Relaxed structures: Pd2CuIn

Films of Pd2CuIn with (100) faces were cut to different thicknesses. Each has the bulk's composition, and bare surfaces. Indices refer to the conventional cell of the ordered crystal (I4/mmm). On the tetragonal axes of the simpler crystal in which Cu and In aren't told apart, (100) is of the type {110}. The in-plane lattice was held at the bulk's, and all atoms relaxed.

Pd2CuIn (I4/mmm), relaxed in r2SCAN+SOC:
{"group": "I4/mmm", "cell": {"a": 4.094, "c": 7.263}, "sites": [["Cu", "2a", 0, 0, 0], ["In", "2b", 0, 0, 0.5], ["Pd", "4d", 0, 0.5, 0.25]]}

The (100) surface of Pd2CuIn (I4/mmm), 4.1 Å film, relaxed in r2SCAN:
8
Lattice="7.2659 0 0 0 4.0939 0 0 0 15.0298" pbc="T T F"
In 0 2.047 6.298
Pd 1.885 0 6.572
Pd 5.381 0 6.572
Cu 3.633 2.047 6.677
Cu 0 0 8.353
Pd 1.748 2.047 8.458
Pd 5.518 2.047 8.458
In 3.633 0 8.732

The (100) surface of Pd2CuIn (I4/mmm), 4.1 Å film, relaxed in PBEsol:
8
Lattice="7.2498 0 0 0 4.0596 0 0 0 15.0298" pbc="T T F"
In 0 2.03 6.307
Pd 1.885 0 6.582
Pd 5.364 0 6.582
Cu 3.625 2.03 6.676
Cu 0 0 8.354
Pd 1.739 2.03 8.448
Pd 5.51 2.03 8.448
In 3.625 0 8.723

The (100) surface of Pd2CuIn (I4/mmm), 4.1 Å film, relaxed in r2SCAN+SOC:
8
Lattice="7.2634 0 0 0 4.0937 0 0 0 15.0298" pbc="T T F"
In 0 2.047 6.298
Pd 1.884 0 6.572
Pd 5.379 0 6.572
Cu 3.632 2.047 6.677
Cu 0 0 8.353
Pd 1.748 2.047 8.458
Pd 5.516 2.047 8.458
In 3.632 0 8.732

The (100) surface of Pd2CuIn (I4/mmm), 6.1 Å film, relaxed in r2SCAN:
12
Lattice="7.2659 0 0 0 4.0939 0 0 0 17.0596" pbc="T T F"
In 0 2.047 6.34
Pd 1.775 0 6.582
Pd 5.491 0 6.582
Cu 3.633 2.047 6.634
Cu 0 0 8.53
In 3.633 0 8.53
Pd 1.747 2.047 8.53
Pd 5.519 2.047 8.53
Cu 3.633 2.047 10.426
Pd 1.775 0 10.478
Pd 5.491 0 10.478
In 0 2.047 10.72

The (100) surface of Pd2CuIn (I4/mmm), 6.1 Å film, relaxed in PBEsol:
12
Lattice="7.2498 0 0 0 4.0596 0 0 0 17.0596" pbc="T T F"
In 0 2.03 6.352
Pd 1.777 0 6.598
Pd 5.473 0 6.598
Cu 3.625 2.03 6.645
Cu 0 0 8.53
In 3.625 0 8.53
Pd 1.738 2.03 8.53
Pd 5.512 2.03 8.53
Cu 3.625 2.03 10.415
Pd 1.777 0 10.461
Pd 5.473 0 10.461
In 0 2.03 10.708

The (100) surface of Pd2CuIn (I4/mmm), 6.1 Å film, relaxed in r2SCAN+SOC:
12
Lattice="7.2634 0 0 0 4.0937 0 0 0 17.0596" pbc="T T F"
In 0 2.047 6.339
Pd 1.774 0 6.582
Pd 5.489 0 6.582
Cu 3.632 2.047 6.635
Cu 0 0 8.53
In 3.632 0 8.53
Pd 1.745 2.047 8.53
Pd 5.518 2.047 8.53
Cu 3.632 2.047 10.425
Pd 1.774 0 10.478
Pd 5.489 0 10.478
In 0 2.047 10.72

The (100) surface of Pd2CuIn (I4/mmm), 8.1 Å film, relaxed in r2SCAN:
16
Lattice="7.2659 0 0 0 4.0939 0 0 0 19.0893" pbc="T T F"
In 0 2.047 6.347
Pd 1.803 0 6.549
Pd 5.462 0 6.549
Cu 3.633 2.047 6.601
Cu 0 0 8.505
In 3.633 0 8.526
Pd 1.783 2.047 8.524
Pd 5.483 2.047 8.524
Pd 1.85 0 10.565
Pd 5.416 0 10.565
In 0 2.047 10.563
Cu 3.633 2.047 10.585
Cu 0 0 12.489
Pd 1.83 2.047 12.54
Pd 5.436 2.047 12.54
In 3.633 0 12.742

The (100) surface of Pd2CuIn (I4/mmm), 8.1 Å film, relaxed in PBEsol:
16
Lattice="7.2498 0 0 0 4.0596 0 0 0 19.0893" pbc="T T F"
In 0 2.03 6.366
Pd 1.804 0 6.576
Pd 5.446 0 6.576
Cu 3.625 2.03 6.619
Cu 0 0 8.513
In 3.625 0 8.537
Pd 1.778 2.03 8.532
Pd 5.472 2.03 8.532
Pd 1.847 0 10.558
Pd 5.403 0 10.558
In 0 2.03 10.552
Cu 3.625 2.03 10.576
Cu 0 0 12.471
Pd 1.821 2.03 12.513
Pd 5.429 2.03 12.513
In 3.625 0 12.724

The (100) surface of Pd2CuIn (I4/mmm), 8.1 Å film, relaxed in r2SCAN+SOC:
16
Lattice="7.2634 0 0 0 4.0937 0 0 0 19.0893" pbc="T T F"
In 0 2.047 6.348
Pd 1.802 0 6.55
Pd 5.461 0 6.55
Cu 3.632 2.047 6.601
Cu 0 0 8.505
In 3.632 0 8.525
Pd 1.782 2.047 8.524
Pd 5.481 2.047 8.524
Pd 1.85 0 10.565
Pd 5.414 0 10.565
In 0 2.047 10.564
Cu 3.632 2.047 10.584
Cu 0 0 12.488
Pd 1.829 2.047 12.54
Pd 5.434 2.047 12.54
In 3.632 0 12.742

The (100) surface of Pd2CuIn (I4/mmm), 10.1 Å film, relaxed in r2SCAN:
20
Lattice="7.2659 0 0 0 4.0939 0 0 0 21.1191" pbc="T T F"
In 0 2.047 6.322
Pd 1.793 0 6.548
Pd 5.472 0 6.548
Cu 3.633 2.047 6.59
Cu 0 0 8.501
In 3.633 0 8.524
Pd 1.78 2.047 8.504
Pd 5.486 2.047 8.504
Pd 1.811 0 10.56
Pd 5.454 0 10.56
In 0 2.047 10.56
Cu 3.633 2.047 10.56
Cu 0 0 12.618
In 3.633 0 12.596
Pd 1.78 2.047 12.616
Pd 5.486 2.047 12.616
Cu 3.633 2.047 14.529
Pd 1.793 0 14.571
Pd 5.472 0 14.571
In 0 2.047 14.797

The (100) surface of Pd2CuIn (I4/mmm), 10.1 Å film, relaxed in PBEsol:
20
Lattice="7.2498 0 0 0 4.0596 0 0 0 21.1191" pbc="T T F"
In 0 2.03 6.356
Pd 1.799 0 6.582
Pd 5.451 0 6.582
Cu 3.625 2.03 6.618
Cu 0 0 8.515
In 3.625 0 8.547
Pd 1.774 2.03 8.521
Pd 5.476 2.03 8.521
Pd 1.804 0 10.56
Pd 5.446 0 10.56
In 0 2.03 10.56
Cu 3.625 2.03 10.56
Cu 0 0 12.605
In 3.625 0 12.572
Pd 1.774 2.03 12.598
Pd 5.476 2.03 12.598
Pd 1.799 0 14.537
Pd 5.451 0 14.537
Cu 3.625 2.03 14.501
In 0 2.03 14.764

The (100) surface of Pd2CuIn (I4/mmm), 10.1 Å film, relaxed in r2SCAN+SOC:
20
Lattice="7.2634 0 0 0 4.0937 0 0 0 21.1191" pbc="T T F"
In 0 2.047 6.323
Pd 1.792 0 6.548
Pd 5.471 0 6.548
Cu 3.632 2.047 6.591
Cu 0 0 8.502
In 3.632 0 8.523
Pd 1.779 2.047 8.504
Pd 5.485 2.047 8.504
Pd 1.811 0 10.56
Pd 5.452 0 10.56
In 0 2.047 10.56
Cu 3.632 2.047 10.56
Cu 0 0 12.617
In 3.632 0 12.596
Pd 1.779 2.047 12.615
Pd 5.485 2.047 12.615
Cu 3.632 2.047 14.528
Pd 1.792 0 14.571
Pd 5.471 0 14.571
In 0 2.047 14.796
